Crystal record: Mg5Eu9Ni4 (P4/mmm)

The starting structure is that of Mg5Tb9Ni4 (P4/mmm), with Tb replaced by Eu.

Method
VASP relaxed the atoms and the lattice in PBE+U, with PBE PAW potentials (Mg, Ni_pv, Eu), a 520 eV cutoff, Gaussian smearing of 0.1 eV, U = 6 eV on Eu f and 3×3×7 k-points along the computed cell's own vectors. The spins are collinear and spin–orbit coupling is left out, so no moment has an orbital part. An atom's moment is the part within a sphere round it, so the atoms' moments needn't add up to the cell's.

Computing times, on virtual CPUs of a shared server
Method | k-points | Work | Runs | Total CPU time
PBE+U (VASP) | 3×3×7 | 1 cell of 18 atoms, relaxed | 7 | 82 h
A total includes any relaxation, mostly from another method's geometry, and further runs for band edges, spin states, other properties or references, whose cells and meshes can differ.

The PBE+U formation energy is against the pure elements, each relaxed by the same method, and has no fitted corrections. In a test on known compounds, such values lay typically 0.05 eV per atom from measured enthalpies, and over 0.18 in one case of ten. It doesn't show whether the crystal is stable against other compounds.

Structure
The crystal is tetragonal (P4/mmm). Its 18-atom cell in extended XYZ format, in Å:
18
Lattice="11.446 0 0 0 11.446 0 0 0 3.9628" pbc="T T T"
Mg 0 7.333 0
Mg 0 4.113 0
Mg 7.333 0 0
Mg 4.113 0 0
Mg 0 0 0
Ni 7.891 7.891 0
Ni 3.555 3.555 0
Ni 7.891 3.555 0
Ni 3.555 7.891 0
Eu 9.425 9.425 1.981
Eu 2.021 2.021 1.981
Eu 9.425 2.021 1.981
Eu 2.021 9.425 1.981
Eu 5.723 8.901 1.981
Eu 5.723 2.545 1.981
Eu 8.901 5.723 1.981
Eu 2.545 5.723 1.981
Eu 5.723 5.723 0

Spin moments in μB, in the same order of atoms:
PBE+U: 0.01 0.01 0.01 0.01 0.01 −0.19 −0.19 −0.19 −0.19 6.80 6.80 6.80 6.80 6.78 6.78 6.78 6.78 6.82

Results
Net spin moment of the 18-atom cell: PBE+U gives 66.07 μB
Formation energy: PBE+U gives −0.028 eV/atom
Volume: PBE+U gives 28.84 Å³ per atom

In PBE+U the state given has antiparallel spins that don't cancel, and no gap or one of under 0.1 eV. Its spins started with sizes of 1.5 μB on Ni and 7 μB on Eu. The crystal was relaxed from a start with the spin of Eu opposed to those of the 3d metals. No other order was tried, so the true one is left open. The relaxation kept the symmetry of the atoms and their starting spins. Any distortions of under 0.02 Å were then averaged out.